Relaxed structures: CeO2

In CeO2, a fraction x of the Ce atoms was replaced by Sn. Every composition used one cell of 12 atoms with 4 of these sites, and the atoms and the lattice relaxed.

CeO2 (Fm-3m), relaxed in PBE0 (VASP):
{"group": "Fm-3m", "cell": {"a": 5.396}, "sites": [["Ce", "4a", 0, 0, 0], ["O", "8c", 0.25, 0.25, 0.25]]}

Ce3SnO8 (Pm-3m), unstable to distortion according to a learned potential, relaxed in PBEsol (our DFT code):
{"group": "Pm-3m", "cell": {"a": 5.339}, "sites": [["Ce", "3c", 0, 0.5, 0.5], ["O", "8g", 0.2434, 0.2434, 0.2434], ["Sn", "1a", 0, 0, 0]]}

Ce3SnO8 (Pm-3m), unstable to distortion according to a learned potential, relaxed in r2SCAN (our DFT code):
{"group": "Pm-3m", "cell": {"a": 5.363}, "sites": [["Ce", "3c", 0, 0.5, 0.5], ["O", "8g", 0.2424, 0.2424, 0.2424], ["Sn", "1a", 0, 0, 0]]}

Ce3SnO8 (Pm-3m), unstable to distortion according to a learned potential, relaxed in optPBE-vdW (VASP):
{"group": "Pm-3m", "cell": {"a": 5.421}, "sites": [["Ce", "3c", 0, 0.5, 0.5], ["O", "8g", 0.2435, 0.2435, 0.2435], ["Sn", "1a", 0, 0, 0]]}

Ce3SnO8 (Pm-3m), unstable to distortion according to a learned potential, relaxed in r2SCAN+rVV10 (VASP):
{"group": "Pm-3m", "cell": {"a": 5.35}, "sites": [["Ce", "3c", 0, 0.5, 0.5], ["O", "8g", 0.2426, 0.2426, 0.2426], ["Sn", "1a", 0, 0, 0]]}

CeSnO4 (P4/mmm), relaxed in HSE06 (our DFT code):
{"group": "P4/mmm", "cell": {"a": 3.704, "c": 5.26}, "sites": [["Ce", "1d", 0.5, 0.5, 0.5], ["O", "4i", 0, 0.5, 0.2362], ["Sn", "1a", 0, 0, 0]]}

CeSnO4 (P4/mmm), relaxed in PBEsol (our DFT code):
{"group": "P4/mmm", "cell": {"a": 3.721, "c": 5.277}, "sites": [["Ce", "1d", 0.5, 0.5, 0.5], ["O", "4i", 0, 0.5, 0.2364], ["Sn", "1a", 0, 0, 0]]}

CeSnO4 (P4/mmm), relaxed in r2SCAN (our DFT code):
{"group": "P4/mmm", "cell": {"a": 3.723, "c": 5.298}, "sites": [["Ce", "1d", 0.5, 0.5, 0.5], ["O", "4i", 0, 0.5, 0.2348], ["Sn", "1a", 0, 0, 0]]}

CeSnO4 (P4/mmm), relaxed in optPBE-vdW (VASP):
{"group": "P4/mmm", "cell": {"a": 3.776, "c": 5.36}, "sites": [["Ce", "1d", 0.5, 0.5, 0.5], ["O", "4i", 0, 0.5, 0.2368], ["Sn", "1a", 0, 0, 0]]}

CeSnO4 (P4/mmm), relaxed in PBEsol+D3(BJ) (GPAW):
{"group": "P4/mmm", "cell": {"a": 3.699, "c": 5.253}, "sites": [["Ce", "1d", 0.5, 0.5, 0.5], ["O", "4i", 0, 0.5, 0.2354], ["Sn", "1a", 0, 0, 0]]}

CeSnO4 (P4/mmm), relaxed in r2SCAN+rVV10 (VASP):
{"group": "P4/mmm", "cell": {"a": 3.717, "c": 5.286}, "sites": [["Ce", "1d", 0.5, 0.5, 0.5], ["O", "4i", 0, 0.5, 0.2351], ["Sn", "1a", 0, 0, 0]]}

CeSnO4 (P4/mmm), relaxed in PBE0 (VASP):
{"group": "P4/mmm", "cell": {"a": 3.706, "c": 5.262}, "sites": [["Ce", "1d", 0.5, 0.5, 0.5], ["O", "4i", 0, 0.5, 0.2362], ["Sn", "1a", 0, 0, 0]]}

CeSn3O8 (Pm-3m), unstable to distortion according to a learned potential, relaxed in PBEsol (our DFT code):
{"group": "Pm-3m", "cell": {"a": 5.181}, "sites": [["Ce", "1b", 0.5, 0.5, 0.5], ["O", "8g", 0.2427, 0.2427, 0.2427], ["Sn", "3d", 0, 0, 0.5]]}

CeSn3O8 (Pm-3m), unstable to distortion according to a learned potential, relaxed in r2SCAN (our DFT code):
{"group": "Pm-3m", "cell": {"a": 5.177}, "sites": [["Ce", "1b", 0.5, 0.5, 0.5], ["O", "8g", 0.2421, 0.2421, 0.2421], ["Sn", "3d", 0, 0, 0.5]]}

CeSn3O8 (Pm-3m), unstable to distortion according to a learned potential, relaxed in optPBE-vdW (VASP):
{"group": "Pm-3m", "cell": {"a": 5.258}, "sites": [["Ce", "1b", 0.5, 0.5, 0.5], ["O", "8g", 0.2429, 0.2429, 0.2429], ["Sn", "3d", 0, 0, 0.5]]}

CeSn3O8 (Pm-3m), unstable to distortion according to a learned potential, relaxed in r2SCAN+rVV10 (VASP):
{"group": "Pm-3m", "cell": {"a": 5.171}, "sites": [["Ce", "1b", 0.5, 0.5, 0.5], ["O", "8g", 0.2422, 0.2422, 0.2422], ["Sn", "3d", 0, 0, 0.5]]}

SnO2 (Fm-3m), relaxed in optPBE-vdW (VASP):
{"group": "Fm-3m", "cell": {"a": 5.157}, "sites": [["O", "8c", 0.25, 0.25, 0.25], ["Sn", "4a", 0, 0, 0]]}

SnO2 (Fm-3m), relaxed in r2SCAN+rVV10 (VASP):
{"group": "Fm-3m", "cell": {"a": 5.066}, "sites": [["O", "8c", 0.25, 0.25, 0.25], ["Sn", "4a", 0, 0, 0]]}
